Computed properties of Nb3CoAl3Si2 (P-62m)

The starting structure is a calculated one from the Alexandria database (agm002328514).

r2SCAN: meta-GGA DFT, gave the structure
HSE06: hybrid DFT, relaxed for itself
PBEsol: plane-wave DFT, relaxed for itself

Computing times, on virtual CPUs of a shared AMD EPYC server
Method | k-points | One run
r2SCAN | 5×5×9 | 35 s on 1 CPU
PBEsol | 5×5×9 | 22 s on 1 CPU
r2SCAN+rVV10 | 5×5×9 | 30 s on 1 CPU
HSE12 | 5×5×9 | 76 s on 4 CPUs
HSE06 | 5×5×9 | 69 s on 4 CPUs
PBEsol+DMFT (w2dynamics) | 12×8×8 | not given
One run is the wall time to compute the 9-atom cell from scratch, at fixed geometry with those k-points, plus any analysis of its bands, orbitals and charges, which differs between methods. DMFT's k-points and times are for primitive cells, which can have fewer atoms, and one run covers its bands and all the iterations of its loop.

The properties listed below are for a state with no moment on Co. The resistivity is only the part that phonons cause in a perfect, ordered crystal, by the Boltzmann equation with harmonic phonons and no thermal expansion. In tests, half of 74 compounds measured 1.1 to 2 times r2SCAN's value, or 1.2 to 2.1 times PBEsol's, in part from their defects. A quarter measured more, carbides often several times as much, and a few about a third less than was computed. The mean over directions is the inverse of the mean conductivity, and is near a polycrystal's value. HSE06 tends to make a metal's bands too wide and its moments too large, so a GGA is often nearer to measurement.

The crystal is hexagonal (P-62m). Its primitive cell in POSCAR format:
Nb3CoAl3Si2
1.0
6.5571 0 0
-3.2786 5.6786 0
0 0 3.5304
Al Si Co Nb
3 2 1 3
Direct
0.7554 0 0.5
0.2446 0.2446 0.5
0 0.7554 0.5
0.3333 0.6667 0.5
0.6667 0.3333 0.5
0 0 0
0.4059 0 0
0.5941 0.5941 0
0 0.4059 0

At 0 K, r2SCAN finds no imaginary vibration in a supercell of 144 atoms.

Formation energy (eV/atom): r2SCAN gives −0.520, HSE06 gives −0.504, PBEsol gives −0.546
Volume per atom (Å³): r2SCAN gives 14.61, HSE06 gives 14.46, PBEsol gives 14.46
Resistivity from phonons at 300 K (mean over directions), in μΩ cm: r2SCAN gives 50.7, PBEsol gives 44.5
Bulk modulus (GPa): PBEsol gives 179

It has no band gap in r2SCAN, and the states at the Fermi level are mainly Nb d and Co d. It has none in HSE12 or HSE06 either. Dynamical mean-field theory (PBEsol+DMFT in w2dynamics; U = 7.3 eV and J = 0.88 eV on Co d; U = 3 eV and J = 0.48 eV on Nb d) describes the paramagnet at 600 K. Such results depend on U and J. The paramagnet is a Fermi liquid. It has a mass enhancement of 1.2 and no large unscreened d moment.